Al6PSb5 (Pmmm)

Al6PSb5 was built from In6AsSb5 (Pmmm; itself made from InSb by substitution) by replacing As by P, then replacing In by Al.

VASP relaxed the cell in PBEsol, with PBE PAW potentials (Al, P, Sb), a 450 eV cutoff, Gaussian smearing of 0.1 eV. That geometry also served for the hybrid HSE06 (VASP).

Computing times, on virtual CPUs of a shared Intel Xeon server
Method | k-points | One run
PBEsol (VASP) | 9×4×3 | not given
r2SCAN (GPAW) | 9×4×3 | 4.2 min on 8 CPUs
SCAN+rVV10 (VASP) | 9×4×3 | not given
HSE06 (VASP) | 10×4×4 | not given
One run is the wall time to compute the 12-atom cell from scratch, at fixed geometry with those k-points, plus any analysis of its bands, orbitals and charges, which differs between methods. HSE06 (VASP) takes its exact exchange from every second k-point along each axis.

A machine-learned potential finds that this structure, once disturbed, distorts and gains at least 176 meV per atom. The formation energy's elemental references include orthorhombic P. HSE06 tends to make a metal's bands too wide and its moments too large, so a GGA is often nearer to measurement. The density of states is a broadened average over interpolated bands, and can be 20% or more from the value at the Fermi level itself.

The crystal is orthorhombic (Pmmm). Its primitive cell in extended XYZ format, in Å:
12
Lattice="3.2557 0 0 0 7.105 0 0 0 10.7178" pbc="T T T"
P 1.628 3.552 5.359
Al 0 1.613 0
Al 0 2.105 3.871
Al 0 2.105 6.847
Al 0 5.492 0
Al 0 5 3.871
Al 0 5 6.847
Sb 1.628 3.552 1.721
Sb 1.628 3.552 8.997
Sb 1.628 0 1.98
Sb 1.628 0 5.359
Sb 1.628 0 8.738

Property | PBEsol | HSE06
Formation energy (eV/atom) | 0.133 | n/a
Volume per atom (Å³) | 20.66 | n/a
Density of states within 0.4 eV of E_F (states/eV per atom) | 0.48 | 0.39
Highest phonon at Γ (cm⁻¹) | 248 | n/a

It has no band gap in PBEsol. It has none in HSE06 either. r2SCAN in the program VASP has no result, as it relaxes the parent to another structure. The machine-learned potential PET-OMAD-S has no result, as it relaxes the parent to another structure.

At 0 K, PBEsol finds it unstable, with imaginary vibration at the zone centre (down to 70i cm⁻¹). In PBEsol it is unstable against its elements.